Computed properties of WCr3P8 (Pm)

This crystal was derived from WMo3P8 (Pm; itself made from MoP2 by substitution) by replacing Mo by Cr.

PBE: plane-wave DFT (VASP), gave the structure
PET-OMat-S: machine-learned potential, relaxed for itself

Computing times, on virtual CPUs of a shared server
Method | k-points | Work | Runs | Total CPU time
PBE (VASP) | 6×10×3 | 5 cells of 12 atoms, relaxed | 36 | 3.5 h
PET-OMat-S | n/a | 5 cells of 12 atoms, relaxed, some with phonons and elastic constants | 430 | 2.9 min
This crystal was computed as one of a series. A total includes any relaxation, mostly from another method's geometry, and further runs for band edges, spin states, other properties or references, whose cells and meshes can differ.

The properties listed below are for a state with no moment on Cr. The formation energy's elemental references include orthorhombic P. The density of states is a broadened average over interpolated bands, and can be 20% or more from the value at the Fermi level itself.

data_WCr3P8
_symmetry_space_group_name_H-M 'Pm'
_symmetry_Int_Tables_number 6
_cell_length_a 4.881
_cell_length_b 3.026
_cell_length_c 10.903
_cell_angle_alpha 90
_cell_angle_beta 90.02
_cell_angle_gamma 90
loop_
_atom_site_label
_atom_site_fract_x
_atom_site_fract_y
_atom_site_fract_z
P1 0.6292 0.5 0.9328
P2 0.1296 0.5 0.0636
P3 0.7966 0.5 0.1966
P4 0.2986 0.5 0.7989
P5 0.6119 0 0.4354
P6 0.1297 0 0.5756
P7 0.794 0 0.7058
P8 0.3092 0 0.2905
Cr1 0.4986 0.5 0.5981
Cr2 0.5006 0 0.0911
Cr3 0.999 0 0.9052
W1 0.003 0.5 0.4063

Property | PBE | PET-OMat-S
Formation energy (eV/atom) | −0.401 | −0.385
Volume per atom (Å³) | 13.42 | 13.37
Bulk modulus (GPa) | n/a | 175
Density of states within 0.4 eV of E_F (states/eV per atom) | 0.26 | n/a

It has no band gap in PBE, and the states at the Fermi level are mainly Cr d.

At 0 K, PET-OMat-S finds no imaginary vibration in a supercell of 48 atoms.